Relaxed structures: MgZr2Al

One point defect at a time was put into MgZr2Al: Al-on-Mg antisite; Zr vacancy. The perfect cell has 36 atoms. Its lattice was held, and the atoms relaxed.

MgZr2Al (P4/mmm), relaxed in PBEsol:
{"group": "P4/mmm", "cell": {"a": 2.993, "c": 9.065}, "sites": [["Al", "1b", 0, 0, 0.5], ["Mg", "1a", 0, 0, 0], ["Zr", "2h", 0.5, 0.5, 0.2793]]}

MgZr2Al (P4/mmm), relaxed in r2SCAN+rVV10:
{"group": "P4/mmm", "cell": {"a": 3.01, "c": 9.144}, "sites": [["Al", "1b", 0, 0, 0.5], ["Mg", "1a", 0, 0, 0], ["Zr", "2h", 0.5, 0.5, 0.2799]]}

A neutral Al-on-Mg antisite in MgZr2Al (P4/mmm), 36-atom cell, relaxed in r2SCAN:
{"group": "P4/mmm", "cell": {"a": 9.061, "c": 9.153}, "sites": [["Al", "1a", 0, 0, 0], ["Al", "1b", 0, 0, 0.5], ["Al", "4k", 0.3308, 0.3308, 0.5], ["Al", "4m", 0, 0.3308, 0.5], ["Mg", "4j", 0.3345, 0.3345, 0], ["Mg", "4l", 0, 0.33, 0], ["Zr", "2h", 0.5, 0.5, 0.282], ["Zr", "8r", 0.1656, 0.1656, 0.274], ["Zr", "8t", 0.167, 0.5, 0.2803]]}

A neutral Al-on-Mg antisite in MgZr2Al (P4/mmm), 36-atom cell, relaxed in PBEsol:
{"group": "P4/mmm", "cell": {"a": 8.979, "c": 9.065}, "sites": [["Al", "1a", 0, 0, 0], ["Al", "1b", 0, 0, 0.5], ["Al", "4k", 0.3311, 0.3311, 0.5], ["Al", "4m", 0, 0.331, 0.5], ["Mg", "4j", 0.3344, 0.3344, 0], ["Mg", "4l", 0, 0.3304, 0], ["Zr", "2h", 0.5, 0.5, 0.2809], ["Zr", "8r", 0.1656, 0.1656, 0.2735], ["Zr", "8t", 0.1669, 0.5, 0.2795]]}

A neutral Al-on-Mg antisite in MgZr2Al (P4/mmm), 36-atom cell, relaxed in r2SCAN+rVV10:
{"group": "P4/mmm", "cell": {"a": 9.029, "c": 9.144}, "sites": [["Al", "1a", 0, 0, 0], ["Al", "1b", 0, 0, 0.5], ["Al", "4k", 0.3308, 0.3308, 0.5], ["Al", "4m", 0, 0.3308, 0.5], ["Mg", "4j", 0.3345, 0.3345, 0], ["Mg", "4l", 0, 0.3302, 0], ["Zr", "2h", 0.5, 0.5, 0.2817], ["Zr", "8r", 0.1656, 0.1656, 0.2737], ["Zr", "8t", 0.167, 0.5, 0.2801]]}

A neutral Zr vacancy in MgZr2Al (P4/mmm), 36-atom cell, relaxed in r2SCAN:
{"group": "P4mm", "cell": {"a": 9.061, "c": 9.153}, "sites": [["Al", "1b", 0.5, 0.5, 0.4995], ["Al", "4d", 0.1693, 0.1693, 0.5013], ["Al", "4f", 0.1624, 0.5, 0.4988], ["Mg", "1b", 0.5, 0.5, 0.0007], ["Mg", "4d", 0.1676, 0.1676, 0.9976], ["Mg", "4f", 0.1646, 0.5, 0.0031], ["Zr", "1a", 0, 0, 0.7158], ["Zr", "4d", 0.3321, 0.3321, 0.281], ["Zr", "4d", 0.3343, 0.3343, 0.72], ["Zr", "4e", 0, 0.3202, 0.2792], ["Zr", "4e", 0, 0.3312, 0.7204]]}

A neutral Zr vacancy in MgZr2Al (P4/mmm), 36-atom cell, relaxed in PBEsol:
{"group": "P4mm", "cell": {"a": 8.979, "c": 9.065}, "sites": [["Al", "1b", 0.5, 0.5, 0.4996], ["Al", "4d", 0.1665, 0.1665, 0.5002], ["Al", "4f", 0.1623, 0.5, 0.4986], ["Mg", "1b", 0.5, 0.5, 0], ["Mg", "4d", 0.1676, 0.1676, 0.9985], ["Mg", "4f", 0.1649, 0.5, 0.0028], ["Zr", "1a", 0, 0, 0.7215], ["Zr", "4d", 0.3321, 0.3321, 0.2803], ["Zr", "4d", 0.334, 0.334, 0.7199], ["Zr", "4e", 0, 0.3226, 0.2779], ["Zr", "4e", 0, 0.3315, 0.7218]]}

A neutral Zr vacancy in MgZr2Al (P4/mmm), 36-atom cell, relaxed in r2SCAN+rVV10:
{"group": "P4mm", "cell": {"a": 9.029, "c": 9.144}, "sites": [["Al", "1b", 0.5, 0.5, 0.4995], ["Al", "4d", 0.1692, 0.1692, 0.5013], ["Al", "4f", 0.1624, 0.5, 0.4986], ["Mg", "1b", 0.5, 0.5, 0.0006], ["Mg", "4d", 0.1676, 0.1676, 0.9976], ["Mg", "4f", 0.1647, 0.5, 0.0031], ["Zr", "1a", 0, 0, 0.7164], ["Zr", "4d", 0.3321, 0.3321, 0.2807], ["Zr", "4d", 0.3343, 0.3343, 0.7201], ["Zr", "4e", 0, 0.3197, 0.279], ["Zr", "4e", 0, 0.3312, 0.7206]]}
